Relaxed structures: B2NAs

Hydrostatic pressure was applied to B2NAs. The atoms and the lattice relaxed at each pressure.

B2NAs (P-4m2), relaxed in LDA (Quantum ESPRESSO):
{"group": "P-4m2", "cell": {"a": 2.953, "c": 4.252}, "sites": [["As", "1b", 0.5, 0.5, 0], ["B", "2g", 0, 0.5, 0.3062], ["N", "1d", 0, 0, 0.5]]}

B2NAs (P-4m2), relaxed in rev-vdW-DF2 (CP2K):
{"group": "P-4m2", "cell": {"a": 2.999, "c": 4.304}, "sites": [["As", "1b", 0.5, 0.5, 0], ["B", "2g", 0, 0.5, 0.3027], ["N", "1d", 0, 0, 0.5]]}

B2NAs (P-4m2), at 3 GPa, relaxed in r2SCAN (VASP):
{"group": "P-4m2", "cell": {"a": 2.976, "c": 4.262}, "sites": [["As", "1b", 0.5, 0.5, 0], ["B", "2g", 0, 0.5, 0.3025], ["N", "1d", 0, 0, 0.5]]}

B2NAs (P-4m2), at 3 GPa, relaxed in PBEsol (GPAW):
{"group": "P-4m2", "cell": {"a": 2.957, "c": 4.257}, "sites": [["As", "1b", 0.5, 0.5, 0], ["B", "2g", 0, 0.5, 0.3062], ["N", "1d", 0, 0, 0.5]]}

B2NAs (P-4m2), at 3 GPa, relaxed in LDA (Quantum ESPRESSO):
{"group": "P-4m2", "cell": {"a": 2.938, "c": 4.235}, "sites": [["As", "1b", 0.5, 0.5, 0], ["B", "2g", 0, 0.5, 0.3068], ["N", "1d", 0, 0, 0.5]]}

B2NAs (P-4m2), at 3 GPa, relaxed in revTPSS (VASP):
{"group": "P-4m2", "cell": {"a": 2.97, "c": 4.267}, "sites": [["As", "1b", 0.5, 0.5, 0], ["B", "2g", 0, 0.5, 0.3047], ["N", "1d", 0, 0, 0.5]]}

B2NAs (P-4m2), at 3 GPa, relaxed in rev-vdW-DF2 (CP2K):
{"group": "P-4m2", "cell": {"a": 2.983, "c": 4.284}, "sites": [["As", "1b", 0.5, 0.5, 0], ["B", "2g", 0, 0.5, 0.3033], ["N", "1d", 0, 0, 0.5]]}

B2NAs (P-4m2), at 6 GPa, relaxed in r2SCAN (VASP):
{"group": "P-4m2", "cell": {"a": 2.962, "c": 4.245}, "sites": [["As", "1b", 0.5, 0.5, 0], ["B", "2g", 0, 0.5, 0.3031], ["N", "1d", 0, 0, 0.5]]}

B2NAs (P-4m2), at 6 GPa, relaxed in PBEsol (GPAW):
{"group": "P-4m2", "cell": {"a": 2.943, "c": 4.24}, "sites": [["As", "1b", 0.5, 0.5, 0], ["B", "2g", 0, 0.5, 0.3069], ["N", "1d", 0, 0, 0.5]]}

B2NAs (P-4m2), at 6 GPa, relaxed in LDA (Quantum ESPRESSO):
{"group": "P-4m2", "cell": {"a": 2.925, "c": 4.219}, "sites": [["As", "1b", 0.5, 0.5, 0], ["B", "2g", 0, 0.5, 0.3074], ["N", "1d", 0, 0, 0.5]]}

B2NAs (P-4m2), at 6 GPa, relaxed in revTPSS (VASP):
{"group": "P-4m2", "cell": {"a": 2.955, "c": 4.25}, "sites": [["As", "1b", 0.5, 0.5, 0], ["B", "2g", 0, 0.5, 0.3055], ["N", "1d", 0, 0, 0.5]]}

B2NAs (P-4m2), at 6 GPa, relaxed in rev-vdW-DF2 (CP2K):
{"group": "P-4m2", "cell": {"a": 2.968, "c": 4.266}, "sites": [["As", "1b", 0.5, 0.5, 0], ["B", "2g", 0, 0.5, 0.3039], ["N", "1d", 0, 0, 0.5]]}

B2NAs (P-4m2), at 9 GPa, relaxed in r2SCAN (VASP):
{"group": "P-4m2", "cell": {"a": 2.949, "c": 4.23}, "sites": [["As", "1b", 0.5, 0.5, 0], ["B", "2g", 0, 0.5, 0.3037], ["N", "1d", 0, 0, 0.5]]}

B2NAs (P-4m2), at 9 GPa, relaxed in PBEsol (GPAW):
{"group": "P-4m2", "cell": {"a": 2.93, "c": 4.225}, "sites": [["As", "1b", 0.5, 0.5, 0], ["B", "2g", 0, 0.5, 0.3075], ["N", "1d", 0, 0, 0.5]]}

B2NAs (P-4m2), at 9 GPa, relaxed in LDA (Quantum ESPRESSO):
{"group": "P-4m2", "cell": {"a": 2.913, "c": 4.204}, "sites": [["As", "1b", 0.5, 0.5, 0], ["B", "2g", 0, 0.5, 0.3079], ["N", "1d", 0, 0, 0.5]]}

B2NAs (P-4m2), at 9 GPa, relaxed in revTPSS (VASP):
{"group": "P-4m2", "cell": {"a": 2.941, "c": 4.234}, "sites": [["As", "1b", 0.5, 0.5, 0], ["B", "2g", 0, 0.5, 0.3062], ["N", "1d", 0, 0, 0.5]]}

B2NAs (P-4m2), at 9 GPa, relaxed in rev-vdW-DF2 (CP2K):
{"group": "P-4m2", "cell": {"a": 2.954, "c": 4.249}, "sites": [["As", "1b", 0.5, 0.5, 0], ["B", "2g", 0, 0.5, 0.3045], ["N", "1d", 0, 0, 0.5]]}
